Relaxed structures: GaAlAs2

One point defect at a time was put into GaAlAs2: Ga vacancy (site 1 of 2); As vacancy (site 4 of 4). The perfect cell has 32 atoms. Its lattice was held, and the atoms relaxed.

A neutral Ga vacancy (site 1 of 2) in GaAlAs2 (P1), 32-atom cell, spin-polarized, relaxed in PBEsol (GPAW) (doubtful):
31
Lattice="5.4536 -2.0119 6.8517 6.6697 6.0369 -0.003 -1.2149 8.0482 6.8542" pbc="T T T"
As 0.601 2.017 1.32
Al 3.038 2.011 1.726
As 3.621 4.042 2.995
Al 6.055 4.093 3.485
Al 6.063 7.999 3.494
As 6.659 2.01 4.683
As 6.675 10.083 4.702
As 6.541 6.041 4.943
Ga 9.013 6.039 5.138
Ga 2.456 4.087 5.191
Ga 2.463 7.973 5.184
As 3.026 2.011 6.426
As 9.687 4.032 6.429
As 3.031 10.053 6.422
As 3.296 6.033 6.477
Ga 5.466 2.074 6.881
Ga 5.468 10.011 6.883
As 5.991 4.254 7.957
As 5.995 7.857 7.991
As 6.085 12.079 8.17
Al 1.877 6.031 8.516
Al 8.416 8.026 8.544
Al 8.399 4.039 8.553
As 9.084 6.035 9.849
As 9.089 10.045 9.822
As 2.419 8.033 9.859
Al 4.885 4.021 10.177
Al 4.883 8.022 10.211
As 5.463 6.013 11.545
Ga 7.88 10.065 11.981
Ga 4.241 6.032 13.699

A neutral As vacancy (site 4 of 4) in GaAlAs2 (P1), 32-atom cell, relaxed in r2SCAN (VASP):
31
Lattice="5.4395 -2.0067 6.8388 6.65 6.0196 -0.0014 -1.2106 8.0262 6.8401" pbc="T T T"
As 0.68 2.027 1.323
Al 3.125 2.191 1.714
Al 5.609 4.002 3.428
Al 6.069 8.039 3.447
As 6.566 2.05 4.676
As 0.159 4.01 4.686
As 6.547 5.966 4.68
Ga 2.717 4.012 4.962
Ga 9.01 6.01 5.115
Ga 2.442 8.006 5.151
As 3 1.986 6.409
As 9.696 4.009 6.399
As 3.062 10.068 6.372
As 3.004 6.003 6.455
Ga 5.416 1.963 6.847
Ga 5.51 10.064 6.804
Ga 5.438 6.03 6.875
Ga -1.166 8.022 6.858
As 6.073 3.965 8.142
As 6.038 8.042 8.141
As 5.924 12.042 8.217
Al 8.513 3.876 8.541
Al 8.451 7.998 8.549
Al 1.736 6.049 8.581
As 9.085 5.941 9.823
As 2.396 8.115 9.818
As 9.077 10.035 9.812
Al 4.859 3.986 10.282
Al 4.814 8.03 10.282
As 5.455 6.015 11.545
Ga 7.83 10.061 11.924

A neutral As vacancy (site 4 of 4) in GaAlAs2 (P1), 32-atom cell, relaxed in PBEsol (GPAW):
31
Lattice="5.4536 -2.0119 6.8517 6.6697 6.0369 -0.003 -1.2149 8.0482 6.8542" pbc="T T T"
As 0.706 2.042 1.335
Al 3.162 2.245 1.764
Al 5.564 4.009 3.4
Al 6.085 8.06 3.449
As 6.574 2.074 4.668
As 0.162 4.02 4.691
As 6.55 5.963 4.667
Ga 2.719 4.021 4.924
Ga 9.023 6.013 5.121
Ga 2.456 8.033 5.173
As 2.997 1.999 6.403
As 9.727 4.021 6.436
As 3.066 10.108 6.402
As 3.013 5.999 6.458
Ga 5.528 10.101 6.814
Ga 5.427 1.967 6.854
Ga 5.46 6.038 6.884
Ga -1.155 8.05 6.879
As 6.107 3.969 8.161
As 6.05 8.066 8.152
As 5.936 12.076 8.246
Al 8.559 3.843 8.604
Al 1.738 6.065 8.595
Al 8.471 8.022 8.558
As 9.109 5.957 9.842
As 2.401 8.14 9.834
As 9.103 10.063 9.829
Al 4.873 3.997 10.297
Al 4.826 8.054 10.304
As 5.475 6.031 11.565
Ga 7.846 10.1 11.951
